Relaxed structures: BaSrTi2O6

Hydrostatic pressure was applied to BaSrTi2O6. The atoms and the lattice relaxed at each pressure.

BaSrTi2O6 (Fm-3m), at 2.5 GPa, relaxed in PBE (Quantum ESPRESSO):
{"group": "Fm-3m", "cell": {"a": 7.931}, "sites": [["Ba", "4b", 0, 0, 0.5], ["O", "24d", 0, 0.25, 0.25], ["Sr", "4a", 0, 0, 0], ["Ti", "8c", 0.25, 0.25, 0.25]]}

BaSrTi2O6 (Fm-3m), at 5 GPa, relaxed in PBE (Quantum ESPRESSO):
{"group": "Fm-3m", "cell": {"a": 7.895}, "sites": [["Ba", "4b", 0, 0, 0.5], ["O", "24d", 0, 0.25, 0.25], ["Sr", "4a", 0, 0, 0], ["Ti", "8c", 0.25, 0.25, 0.25]]}

BaSrTi2O6 (Fm-3m), at 7.5 GPa, relaxed in PBE (Quantum ESPRESSO):
{"group": "Fm-3m", "cell": {"a": 7.861}, "sites": [["Ba", "4b", 0, 0, 0.5], ["O", "24d", 0, 0.25, 0.25], ["Sr", "4a", 0, 0, 0], ["Ti", "8c", 0.25, 0.25, 0.25]]}
